Tetragonal VNi4S4 from first principles

This crystal was derived from TiNi4S4 (I-42m) by replacing Ti by Hf, then replacing Hf by V.

How was it computed?
The geometry is from r2SCAN (our DFT code, 500 eV cutoff) under symmetry constraints. Values from the hybrid HSE06 (our DFT code), PBEsol (our DFT code) and the machine-learned potential PET-OMat-S follow a separate relaxation.

Computing times, on virtual CPUs of a shared AMD EPYC server
Method | k-points | One run
r2SCAN (our DFT code) | 8×8×8 | 75 s on 1 CPU
r2SCAN (VASP) | 8×8×8 | not given
PBEsol (our DFT code) | 8×8×8 | 61 s on 1 CPU
r2SCAN+rVV10 (our DFT code) | 8×8×8 | 41 s on 1 CPU
HSE06 (our DFT code) | 8×8×8 | 70 s on 12 CPUs
PET-OMat-S | n/a | under 1 s on 1 CPU
PBEsol+DMFT (w2dynamics) | 8×8×8 | not given
One run is the wall time to compute the 9-atom cell from scratch, at fixed geometry with those k-points, plus any analysis of its bands, orbitals and charges, which differs between methods. DMFT's k-points and times are for primitive cells, which can have fewer atoms, and one run covers its bands and all the iterations of its loop.

The properties listed below are for a state with no moment on Ni. The formation energy's elemental references include the S8 molecule. HSE06 tends to make a metal's bands too wide and its moments too large, so a GGA is often nearer to measurement. The density of states is a broadened average over interpolated bands, and can be 20% or more from the value at the Fermi level itself.

Where are the atoms?
{"space_group": "I-42m (No. 121)", "abc_angstrom": [5.161, 5.161, 10.173], "angles": [90, 90, 90], "sites": [["S", "8i", 0.2462, 0.2462, 0.1267], ["V", "2a", 0, 0, 0], ["Ni", "4c", 0, 0.5, 0], ["Ni", "4e", 0, 0, 0.2598]]}

What does the calculation predict?
Property | r2SCAN | HSE06 | PBEsol | PET-OMat-S
Formation energy (eV/atom) | −0.592 | −0.504 | −0.583 | −0.529
Volume per atom (Å³) | 15.05 | 15.03 | 14.71 | 15.30
Bulk modulus (GPa) | n/a | n/a | 132 | 112
Density of states at E_F (states/eV per atom) | 1.02 | 0.59 | 1.00 | n/a
Shear modulus (GPa) | n/a | n/a | 42 | 45
Debye temperature from elasticity (K) | n/a | n/a | 391 | 404
Highest phonon at Γ (cm⁻¹) | n/a | n/a | 472 | 454

It has no band gap in r2SCAN, and the states at the Fermi level are mainly Ni d. It has none in HSE06 either. Dynamical mean-field theory (PBEsol+DMFT in w2dynamics; U = 8.5 eV and J = 0.93 eV on Ni d; U = 4.9 eV and J = 0.64 eV on V d; a static U of 3 eV on S p) describes the paramagnet at 600 K. Such results depend on U and J, and some true Mott insulators stay metals. The paramagnet is a Fermi liquid. It has a mass enhancement of 1.7 and no large unscreened d moment.

What is known of its stability?
At 0 K, PBEsol finds no imaginary vibration at the zone centre.